Relaxed structures: CsKPb2As2

In CsKPb2As2, every Pb atom was replaced by Ge, Cd or Sn. Each began in the structure of CsKPb2As2, and the atoms and the lattice relaxed within its symmetry.

CsKPb2As2 (P3m1), relaxed in PBEsol (VASP):
{"group": "P3m1", "cell": {"a": 4.32, "c": 12.877}, "sites": [["As", "1a", 0, 0, 0.6563], ["As", "1b", "1/3", "2/3", 0.1819], ["Cs", "1a", 0, 0, 0.9984], ["K", "1b", "1/3", "2/3", 0.4969], ["Pb", "1c", "2/3", "1/3", 0.2852], ["Pb", "1c", "2/3", "1/3", 0.7601]]}

CsKPb2As2 (P3m1), relaxed in rSCAN (GPAW):
{"group": "P3m1", "cell": {"a": 4.352, "c": 13.098}, "sites": [["As", "1a", 0, 0, 0.6553], ["As", "1b", "1/3", "2/3", 0.1851], ["Cs", "1a", 0, 0, 0.9982], ["K", "1b", "1/3", "2/3", 0.4965], ["Pb", "1c", "2/3", "1/3", 0.2863], ["Pb", "1c", "2/3", "1/3", 0.7573]]}

CsKGe2As2 (P3m1), relaxed in PBEsol (VASP):
{"group": "P3m1", "cell": {"a": 3.931, "c": 12.807}, "sites": [["As", "1a", 0, 0, 0.6698], ["As", "1b", "1/3", "2/3", 0.1924], ["Cs", "1a", 0, 0, 0.9846], ["Ge", "1c", "2/3", "1/3", 0.285], ["Ge", "1c", "2/3", "1/3", 0.7624], ["K", "1b", "1/3", "2/3", 0.4845]]}

CsKGe2As2 (P3m1), relaxed in rSCAN (GPAW):
{"group": "P3m1", "cell": {"a": 3.949, "c": 12.988}, "sites": [["As", "1a", 0, 0, 0.669], ["As", "1b", "1/3", "2/3", 0.1955], ["Cs", "1a", 0, 0, 0.9842], ["Ge", "1c", "2/3", "1/3", 0.2862], ["Ge", "1c", "2/3", "1/3", 0.7597], ["K", "1b", "1/3", "2/3", 0.4841]]}

CsKCd2As2 (P3m1), unstable to distortion according to a learned potential, relaxed in PBEsol (VASP):
{"group": "P3m1", "cell": {"a": 4.525, "c": 11.752}, "sites": [["As", "1a", 0, 0, 0.6916], ["As", "1b", "1/3", "2/3", 0.2189], ["Cd", "1c", "2/3", "1/3", 0.2463], ["Cd", "1c", "2/3", "1/3", 0.7155], ["Cs", "1a", 0, 0, 0.0032], ["K", "1b", "1/3", "2/3", 0.5032]]}

CsKCd2As2 (P3m1), unstable to distortion according to a learned potential, relaxed in rSCAN (GPAW):
{"group": "P3m1", "cell": {"a": 4.552, "c": 11.93}, "sites": [["As", "1a", 0, 0, 0.6905], ["As", "1b", "1/3", "2/3", 0.2214], ["Cd", "1c", "2/3", "1/3", 0.2472], ["Cd", "1c", "2/3", "1/3", 0.7132], ["Cs", "1a", 0, 0, 0.0026], ["K", "1b", "1/3", "2/3", 0.5038]]}

CsKSn2As2 (P3m1), relaxed in PBEsol (VASP):
{"group": "P3m1", "cell": {"a": 4.166, "c": 13.147}, "sites": [["As", "1a", 0, 0, 0.6617], ["As", "1b", "1/3", "2/3", 0.1851], ["Cs", "1a", 0, 0, 0.9937], ["K", "1b", "1/3", "2/3", 0.4931], ["Sn", "1c", "2/3", "1/3", 0.2841], ["Sn", "1c", "2/3", "1/3", 0.761]]}

CsKSn2As2 (P3m1), relaxed in rSCAN (GPAW):
{"group": "P3m1", "cell": {"a": 4.191, "c": 13.377}, "sites": [["As", "1a", 0, 0, 0.661], ["As", "1b", "1/3", "2/3", 0.1882], ["Cs", "1a", 0, 0, 0.9936], ["K", "1b", "1/3", "2/3", 0.493], ["Sn", "1c", "2/3", "1/3", 0.2849], ["Sn", "1c", "2/3", "1/3", 0.758]]}

CsKCd2As2 (P3m1), held on the lattice of CsKPb2As2, relaxed in r2SCAN (VASP):
{"group": "P3m1", "cell": {"a": 4.355, "c": 13.077}, "sites": [["As", "1a", 0, 0, 0.6859], ["As", "1b", "1/3", "2/3", 0.2161], ["Cd", "1c", "2/3", "1/3", 0.2476], ["Cd", "1c", "2/3", "1/3", 0.7172], ["Cs", "1a", 0, 0, 0.0076], ["K", "1b", "1/3", "2/3", 0.5043]]}

CsKCd2As2 (P3m1), held on the lattice of CsKPb2As2, relaxed in PBEsol (VASP):
{"group": "P3m1", "cell": {"a": 4.32, "c": 12.877}, "sites": [["As", "1a", 0, 0, 0.6864], ["As", "1b", "1/3", "2/3", 0.2146], ["Cd", "1c", "2/3", "1/3", 0.2477], ["Cd", "1c", "2/3", "1/3", 0.7192], ["Cs", "1a", 0, 0, 0.0078], ["K", "1b", "1/3", "2/3", 0.5029]]}

CsKCd2As2 (P3m1), held on the lattice of CsKPb2As2, relaxed in rSCAN (GPAW):
{"group": "P3m1", "cell": {"a": 4.352, "c": 13.099}, "sites": [["As", "1a", 0, 0, 0.686], ["As", "1b", "1/3", "2/3", 0.2164], ["Cd", "1c", "2/3", "1/3", 0.2469], ["Cd", "1c", "2/3", "1/3", 0.7161], ["Cs", "1a", 0, 0, 0.0085], ["K", "1b", "1/3", "2/3", 0.5049]]}
